HfTaCu2 (P-6m2)

HfTaCu2 was modelled from TiTaCu2 (P-6m2; itself made from Ti by substitution) by replacing Ti by Hf.

How was it computed?
Our DFT code relaxed the cell in r2SCAN, with our DFT code's soft PAW datasets, plane waves to 500 eV, Gaussian smearing of 0.1 eV. A copy was also relaxed with PBEsol (our DFT code).

Computing times, on virtual CPUs of a shared Intel Xeon (Granite Rapids) server
Method | k-points | One run
r2SCAN (our DFT code) | 16×16×4 | 2.7 min on 1 CPU
r2SCAN (VASP) | 16×16×4 | not given
PBEsol (our DFT code) | 16×16×4 | 68 s on 1 CPU
r2SCAN+SOC (our DFT code) | 16×16×4 | 2 min on 6 CPUs
One run is the wall time to compute the 4-atom cell from scratch, at fixed geometry with those k-points, plus any analysis of its bands, orbitals and charges, which differs between methods.

A machine-learned potential finds that this structure, once disturbed, distorts and gains at least 141 meV per atom. The plasma energy is the unscreened one, from the bands' slopes on the Fermi surface, which was sampled on a fine grid of its own, and not on the k-mesh. It is not the plasmon's energy, which is shifted by transitions between bands. Among metals that have been measured, Drude fits to optical data mostly come within 10% of such values for simple and noble metals. They are up to about 40% lower for transition metals and their compounds, and lower still for strongly correlated ones. The mean over directions is a root mean square. Spin-orbit coupling can matter with Hf and Ta: in tests on metals with 5d elements, it lowered the plasma energy by 5% typically and 17% at most. The product ρλ of resistivity and mean free path follows from the Fermi surface alone, which was sampled on a fine grid of its own, and not on the k-mesh. It assumes one mean free path λ for all electrons, and gives neither ρ nor λ by itself. The smaller it is, the less resistivity a thin film's or wire's surfaces add. As a guide to real films it is rough: among metals that have been measured, fits to resistivity against thickness match it for some, and are larger for most, at times tenfold. The mean over directions is a harmonic one. Spin-orbit coupling can matter with Hf and Ta: in tests on W and Pt, it raised ρλ by 10 to 25%.

What does the calculation predict?
Property | Method and value
Formation energy (eV/atom) | r2SCAN gives 0.310, PBEsol gives 0.260
Volume per atom (Å³) | r2SCAN gives 16.02, PBEsol gives 15.69
Drude plasma energy (mean over directions), in eV | r2SCAN gives 4.56, PBEsol gives 4.54
Resistivity times mean free path, ρλ (mean over directions), in 10⁻¹⁶ Ω m² | r2SCAN gives 9.9, PBEsol gives 10.1

It has no band gap in r2SCAN, and the states at the Fermi level are mainly Hf d and Ta d.

What is known of its stability?
At 0 K, PBEsol finds no imaginary vibration at the zone centre, though the machine-learned potential PET-OMAD-S finds it unstable, with imaginary vibration in a supercell of 64 atoms (down to 54i cm⁻¹). In r2SCAN it is unstable against its elements.

Where are the atoms?
data_HfTaCu2
_symmetry_space_group_name_H-M 'P-6m2'
_symmetry_Int_Tables_number 187
_cell_length_a 2.832
_cell_length_b 2.832
_cell_length_c 9.222
_cell_angle_alpha 90
_cell_angle_beta 90
_cell_angle_gamma 120
loop_
_atom_site_label
_atom_site_fract_x
_atom_site_fract_y
_atom_site_fract_z
Hf1 0.6667 0.3333 0
Cu1 0 0 0.2572
Ta1 0.6667 0.3333 0.5